Relaxed structures: Ta2NbAl2

Films of Ta2NbAl2 were cut with (100) or (101) faces. Each has the bulk's composition, and bare surfaces. Indices refer to the conventional cell of the ordered crystal (P4/mbm). The in-plane lattice was held at the bulk's, and all atoms relaxed.

Ta2NbAl2 (P4/mbm), relaxed in PBEsol:
{"group": "P4/mbm", "cell": {"a": 6.931, "c": 3.467}, "sites": [["Al", "4h", 0.126, 0.374, 0.5], ["Nb", "2b", 0, 0, 0.5], ["Ta", "4g", 0.174, 0.674, 0]]}

The (100) surface of Ta2NbAl2 (P4/mbm), 13.9 Å film, relaxed in r2SCAN:
20
Lattice="6.9619 0 0 0 3.4866 0 0 0 25.8188" pbc="T T F"
Al 2.732 1.743 6.585
Ta 4.98 0 6.721
Nb 6.889 1.743 7.724
Al 4.27 1.743 8.594
Ta 2.204 0 8.795
Ta 5.69 0 9.965
Al 0.852 1.743 10.277
Nb 3.443 1.743 11.171
Al 6.052 1.743 12.046
Ta 1.179 0 12.362
Ta 4.66 0 13.457
Al 2.571 1.743 13.773
Nb 6.924 1.743 14.648
Al 4.332 1.743 15.542
Ta 2.209 0 15.854
Ta 5.685 0 17.024
Al 0.789 1.743 17.225
Nb 3.408 1.743 18.095
Ta 1.499 0 19.097
Al 6.213 1.743 19.234

The (100) surface of Ta2NbAl2 (P4/mbm), 13.9 Å film, relaxed in PBEsol:
20
Lattice="6.9314 0 0 0 3.4672 0 0 0 25.8188" pbc="T T F"
Al 2.719 1.734 6.581
Ta 4.996 0 6.758
Nb 6.873 1.734 7.756
Al 4.24 1.734 8.61
Ta 2.174 0 8.799
Ta 5.655 0 9.978
Al 0.847 1.734 10.291
Nb 3.426 1.734 11.177
Al 6.021 1.734 12.054
Ta 1.172 0 12.365
Ta 4.637 0 13.454
Al 2.555 1.734 13.765
Nb 6.892 1.734 14.641
Al 4.313 1.734 15.528
Ta 2.19 0 15.841
Ta 5.639 0 17.019
Al 0.775 1.734 17.209
Nb 3.407 1.734 18.063
Ta 1.53 0 19.061
Al 6.184 1.734 19.238

The (101) surface of Ta2NbAl2 (P4/mbm), 12.4 Å film, relaxed in r2SCAN:
40
Lattice="6.9619 0 0 0 7.7862 0 0 0 24.9267" pbc="T T F"
Ta 5.624 2.495 6.84
Al 2.682 5.769 6.77
Al 4.3 0.034 7.137
Nb 6.944 6.913 7.166
Ta 0.754 4.214 7.709
Al 0.968 1.564 7.907
Ta 4.984 5.131 8.146
Nb 3.556 2.347 8.595
Ta 2.329 7.39 9.079
Al 6.104 2.946 9.338
Ta 5.814 0.262 9.418
Al 2.592 4.735 9.553
Nb 6.953 5.415 10.204
Al 4.327 6.234 10.57
Ta 1.45 2.615 10.696
Ta 4.478 3.631 11.229
Al 0.901 7.751 11.256
Nb 3.484 0.792 11.68
Al 6.082 1.628 11.859
Ta 2.254 5.656 12.195
Ta 5.735 6.812 12.732
Al 2.601 3.053 13.068
Nb 0.003 3.889 13.247
Ta 0.997 1.05 13.697
Al 4.382 4.716 13.671
Ta 4.93 2.066 14.231
Al 0.846 6.233 14.357
Nb 3.472 7.052 14.723
Al 6.073 7.732 15.374
Ta 2.333 4.419 15.509
Al 2.624 1.735 15.589
Ta 5.81 5.077 15.847
Nb 0.075 2.335 16.332
Ta 1.503 7.337 16.781
Al 4.449 3.117 17.02
Ta 4.235 0.468 17.217
Al 0.819 4.647 17.79
Nb 3.463 5.555 17.761
Ta 2.143 2.186 18.087
Al 6.163 6.699 18.157

The (101) surface of Ta2NbAl2 (P4/mbm), 12.4 Å film, relaxed in PBEsol:
40
Lattice="6.9314 0 0 0 7.7502 0 0 0 24.9267" pbc="T T F"
Al 2.675 5.719 6.796
Ta 5.582 2.506 6.883
Al 4.28 0.033 7.16
Nb 6.914 6.843 7.209
Ta 0.743 4.18 7.733
Al 0.976 1.543 7.884
Ta 4.969 5.1 8.188
Nb 3.536 2.331 8.623
Ta 2.324 7.358 9.098
Ta 5.806 0.232 9.415
Al 6.083 2.914 9.377
Al 2.574 4.715 9.555
Nb 6.922 5.38 10.225
Al 4.308 6.207 10.59
Ta 1.473 2.595 10.704
Ta 4.427 3.61 11.237
Al 0.9 7.706 11.264
Nb 3.468 0.787 11.688
Al 6.05 1.631 11.838
Ta 2.237 5.608 12.189
Ta 5.703 6.802 12.738
Al 2.584 3.029 13.089
Nb 0.002 3.872 13.239
Ta 0.961 1.05 13.69
Al 4.366 4.703 13.662
Ta 4.939 2.065 14.223
Al 0.842 6.203 14.337
Nb 3.456 7.029 14.702
Al 6.039 7.694 15.372
Al 2.617 1.745 15.55
Ta 2.34 4.427 15.512
Ta 5.79 5.051 15.829
Nb 0.07 2.329 16.303
Ta 1.503 7.31 16.739
Al 4.442 3.117 17.042
Ta 4.209 0.48 17.193
Nb 3.448 5.566 17.718
Al 0.815 4.626 17.767
Ta 2.116 2.153 18.043
Al 6.141 6.69 18.131
